Relaxed structures: BaMg2Si2O7

Biaxial strain was applied to BaMg2Si2O7 in the (001) plane. Positive strain is tensile. The atoms and the rest of the lattice relaxed, so that the only stress is the imposed one.

BaMg2Si2O7 (C2/c), relaxed in r2SCAN (our DFT code):
{"group": "C2/c", "cell": {"a": 7.245, "b": 12.688, "c": 13.755, "beta": 90.21}, "sites": [["Ba", "8f", 0.1996, 0.0179, 0.1204], ["Mg", "4e", 0, 0.2293, 0.25], ["Mg", "4e", 0, 0.2309, 0.75], ["Mg", "8f", 0.039, 0.235, 0.5095], ["O", "8f", 0.0049, 0.3205, 0.8654], ["O", "8f", 0.0762, 0.2741, 0.1139], ["O", "8f", 0.091, 0.4829, 0.1204], ["O", "8f", 0.1147, 0.1158, 0.9408], ["O", "8f", 0.1704, 0.1151, 0.2957], ["O", "8f", 0.2219, 0.1418, 0.7536], ["O", "8f", 0.2486, 0.3606, 0.5139], ["Si", "8f", 0.1762, 0.3957, 0.6207], ["Si", "8f", 0.2142, 0.3729, 0.1337]]}

BaMg2Si2O7 (C2/c), relaxed in PBEsol (our DFT code):
{"group": "C2/c", "cell": {"a": 7.223, "b": 12.666, "c": 13.731, "beta": 90.21}, "sites": [["Ba", "8f", 0.1987, 0.0177, 0.1205], ["Mg", "4e", 0, 0.2286, 0.25], ["Mg", "4e", 0, 0.2308, 0.75], ["Mg", "8f", 0.0386, 0.2344, 0.5097], ["O", "8f", 0.0076, 0.3207, 0.8657], ["O", "8f", 0.0791, 0.2718, 0.1138], ["O", "8f", 0.0859, 0.4819, 0.12], ["O", "8f", 0.1124, 0.1133, 0.94], ["O", "8f", 0.1701, 0.1131, 0.2957], ["O", "8f", 0.2236, 0.1413, 0.7519], ["O", "8f", 0.247, 0.3612, 0.5126], ["Si", "8f", 0.1748, 0.3967, 0.6202], ["Si", "8f", 0.2143, 0.373, 0.1342]]}

BaMg2Si2O7 (C2/c), relaxed in HSE06 (our DFT code):
{"group": "C2/c", "cell": {"a": 7.311, "b": 12.762, "c": 13.7, "beta": 90.15}, "sites": [["Ba", "8f", 0.2049, 0.0155, 0.6208], ["Mg", "4e", 0, 0.2283, 0.75], ["Mg", "4e", 0, 0.2303, 0.25], ["Mg", "8f", 0.0375, 0.235, 0.008], ["O", "8f", 0.0014, 0.3194, 0.366], ["O", "8f", 0.0733, 0.2783, 0.6157], ["O", "8f", 0.0954, 0.4851, 0.6208], ["O", "8f", 0.1198, 0.1171, 0.4447], ["O", "8f", 0.1721, 0.1173, 0.7943], ["O", "8f", 0.2151, 0.1389, 0.2552], ["O", "8f", 0.2485, 0.14, 0.986], ["Si", "8f", 0.1781, 0.3941, 0.1209], ["Si", "8f", 0.2152, 0.3746, 0.6329]]}

BaMg2Si2O7 (C2/c), +1.5% biaxial strain in the (001) plane, relaxed in r2SCAN (our DFT code):
{"group": "C2/c", "cell": {"a": 7.353, "b": 12.878, "c": 13.593, "beta": 90.12}, "sites": [["Ba", "8f", 0.2065, 0.0161, 0.1204], ["Mg", "4e", 0, 0.2285, 0.25], ["Mg", "4e", 0, 0.2299, 0.75], ["Mg", "8f", 0.0383, 0.2352, 0.508], ["O", "8f", 0.0016, 0.3206, 0.8657], ["O", "8f", 0.0733, 0.2799, 0.1157], ["O", "8f", 0.0984, 0.4854, 0.1204], ["O", "8f", 0.1189, 0.1181, 0.945], ["O", "8f", 0.1714, 0.1181, 0.2943], ["O", "8f", 0.2144, 0.1389, 0.7542], ["O", "8f", 0.2488, 0.1407, 0.487], ["Si", "8f", 0.1784, 0.3939, 0.6207], ["Si", "8f", 0.2158, 0.3749, 0.1331]]}

BaMg2Si2O7 (C2/c), +1.5% biaxial strain in the (001) plane, relaxed in PBEsol (our DFT code):
{"group": "C2/c", "cell": {"a": 7.331, "b": 12.856, "c": 13.569, "beta": 90.11}, "sites": [["Ba", "8f", 0.2051, 0.0159, 0.6203], ["Mg", "4e", 0, 0.2277, 0.75], ["Mg", "4e", 0, 0.2296, 0.25], ["Mg", "8f", 0.038, 0.2346, 0.0083], ["O", "8f", 0.0042, 0.3206, 0.366], ["O", "8f", 0.0764, 0.2776, 0.6155], ["O", "8f", 0.093, 0.4844, 0.6201], ["O", "8f", 0.1163, 0.1154, 0.4442], ["O", "8f", 0.171, 0.116, 0.7944], ["O", "8f", 0.216, 0.1382, 0.2524], ["O", "8f", 0.2495, 0.3599, 0.0116], ["Si", "8f", 0.1768, 0.3949, 0.1203], ["Si", "8f", 0.2159, 0.3751, 0.6336]]}

BaMg2Si2O7 (C2/c), +1.5% biaxial strain in the (001) plane, relaxed in HSE06 (our DFT code):
{"group": "C2/c", "cell": {"a": 7.43, "b": 12.964, "c": 13.547, "beta": 90.06}, "sites": [["Ba", "8f", 0.218, 0.0135, 0.6212], ["Mg", "4e", 0, 0.2278, 0.75], ["Mg", "4e", 0, 0.229, 0.25], ["Mg", "8f", 0.0346, 0.2347, 0.0062], ["O", "8f", 0.0035, 0.3184, 0.133], ["O", "8f", 0.0661, 0.286, 0.6182], ["O", "8f", 0.103, 0.4886, 0.6211], ["O", "8f", 0.1302, 0.1207, 0.452], ["O", "8f", 0.175, 0.1213, 0.7913], ["O", "8f", 0.2068, 0.1356, 0.2576], ["O", "8f", 0.2425, 0.1408, 0.9864], ["Si", "8f", 0.1817, 0.3914, 0.1212], ["Si", "8f", 0.215, 0.3769, 0.6315]]}

BaMg2Si2O7 (C2/c), +3% biaxial strain in the (001) plane, relaxed in r2SCAN (our DFT code):
{"group": "C2/c", "cell": {"a": 7.461, "b": 13.068, "c": 13.449, "beta": 90.02}, "sites": [["Ba", "8f", 0.218, 0.0143, 0.6206], ["Mg", "4e", 0, 0.2282, 0.75], ["Mg", "4e", 0, 0.2289, 0.25], ["Mg", "8f", 0.0362, 0.2353, 0.0064], ["O", "8f", 0.0027, 0.32, 0.1336], ["O", "8f", 0.0675, 0.2868, 0.6178], ["O", "8f", 0.1062, 0.4884, 0.6207], ["O", "8f", 0.1269, 0.1213, 0.451], ["O", "8f", 0.1736, 0.1217, 0.7918], ["O", "8f", 0.207, 0.1363, 0.2559], ["O", "8f", 0.2439, 0.1417, 0.9875], ["Si", "8f", 0.1817, 0.3916, 0.121], ["Si", "8f", 0.2163, 0.3769, 0.6319]]}

BaMg2Si2O7 (C2/c), +3% biaxial strain in the (001) plane, relaxed in PBEsol (our DFT code):
{"group": "C2/c", "cell": {"a": 7.439, "b": 13.045, "c": 13.427, "beta": 90.04}, "sites": [["Ba", "8f", 0.2179, 0.0143, 0.1203], ["Mg", "4e", 0, 0.2273, 0.25], ["Mg", "4e", 0, 0.2283, 0.75], ["Mg", "8f", 0.0361, 0.2345, 0.5067], ["O", "8f", 0.0003, 0.3199, 0.8666], ["O", "8f", 0.0702, 0.2846, 0.1176], ["O", "8f", 0.1004, 0.4876, 0.1204], ["O", "8f", 0.1244, 0.1186, 0.9502], ["O", "8f", 0.174, 0.1198, 0.2913], ["O", "8f", 0.2086, 0.1353, 0.7541], ["O", "8f", 0.2459, 0.1412, 0.4886], ["Si", "8f", 0.1797, 0.3923, 0.6209], ["Si", "8f", 0.2163, 0.3771, 0.1325]]}

BaMg2Si2O7 (C2/c), +4.5% biaxial strain in the (001) plane, relaxed in r2SCAN (our DFT code):
{"group": "C2/c", "cell": {"a": 7.57, "b": 13.259, "c": 13.358, "beta": 90.04}, "sites": [["Ba", "8f", 0.2457, 0.0071, 0.3761], ["Mg", "4e", 0, 0.2289, 0.75], ["Mg", "4e", 0, 0.2298, 0.25], ["Mg", "8f", 0.0176, 0.2315, 0.9972], ["O", "8f", 0.0155, 0.3142, 0.8712], ["O", "8f", 0.0426, 0.3019, 0.3778], ["O", "8f", 0.1147, 0.4961, 0.3763], ["O", "8f", 0.163, 0.1284, 0.5322], ["O", "8f", 0.1831, 0.1299, 0.2187], ["O", "8f", 0.1955, 0.1336, 0.7343], ["O", "8f", 0.2155, 0.1379, 0.0166], ["Si", "8f", 0.1924, 0.3856, 0.8771], ["Si", "8f", 0.2079, 0.3807, 0.3724]]}

BaMg2Si2O7 (C2/c), +4.5% biaxial strain in the (001) plane, relaxed in PBEsol (our DFT code):
{"group": "C2/c", "cell": {"a": 7.548, "b": 13.235, "c": 13.314, "beta": 90.01}, "sites": [["Ba", "8f", 0.2402, 0.0109, 0.3781], ["Mg", "4e", 0, 0.2274, 0.75], ["Mg", "4e", 0, 0.228, 0.25], ["Mg", "8f", 0.0273, 0.2327, 0.9957], ["O", "8f", 0.0076, 0.3169, 0.869], ["O", "8f", 0.0545, 0.2954, 0.3793], ["O", "8f", 0.1085, 0.493, 0.3781], ["O", "8f", 0.1461, 0.124, 0.5382], ["O", "8f", 0.1802, 0.1258, 0.2153], ["O", "8f", 0.1998, 0.1325, 0.7406], ["O", "8f", 0.2311, 0.1401, 0.0129], ["Si", "8f", 0.1863, 0.3881, 0.878], ["Si", "8f", 0.2124, 0.3797, 0.3702]]}

BaMg2Si2O7 (C2/c), +4.5% biaxial strain in the (001) plane, other dimensions held, relaxed in r2SCAN (our DFT code):
{"group": "C2/c", "cell": {"a": 7.57, "b": 13.259, "c": 13.755, "beta": 90.22}, "sites": [["Ba", "8f", 0.2447, 0.0007, 0.6247], ["Mg", "4e", 0, 0.2302, 0.25], ["Mg", "4e", 0, 0.2302, 0.75], ["Mg", "8f", 0.0016, 0.2298, 0.0003], ["O", "8f", 0.028, 0.3069, 0.1251], ["O", "8f", 0.0304, 0.3058, 0.6245], ["O", "8f", 0.1124, 0.4996, 0.6251], ["O", "8f", 0.1873, 0.1312, 0.473], ["O", "8f", 0.1897, 0.1317, 0.7758], ["O", "8f", 0.1909, 0.1321, 0.2744], ["O", "8f", 0.1918, 0.132, 0.9744], ["Si", "8f", 0.199, 0.3833, 0.1251], ["Si", "8f", 0.2003, 0.3828, 0.6255]]}

BaMg2Si2O7 (C2/c), +4.5% biaxial strain in the (001) plane, other dimensions held, relaxed in PBEsol (Quantum ESPRESSO):
{"group": "C2/c", "cell": {"a": 7.553, "b": 13.243, "c": 13.764, "beta": 90.21}, "sites": [["Ba", "8f", 0.2463, 0.0003, 0.6247], ["Mg", "4e", 0, 0.23, 0.25], ["Mg", "4e", 0, 0.23, 0.75], ["Mg", "8f", 0.0008, 0.2295, 0.0001], ["O", "8f", 0.027, 0.306, 0.125], ["O", "8f", 0.0282, 0.3054, 0.6247], ["O", "8f", 0.1083, 0.4998, 0.6252], ["O", "8f", 0.1891, 0.1305, 0.4742], ["O", "8f", 0.1907, 0.131, 0.7747], ["O", "8f", 0.1913, 0.1312, 0.274], ["O", "8f", 0.1915, 0.131, 0.9749], ["Si", "8f", 0.1985, 0.3832, 0.1252], ["Si", "8f", 0.1991, 0.3829, 0.6254]]}
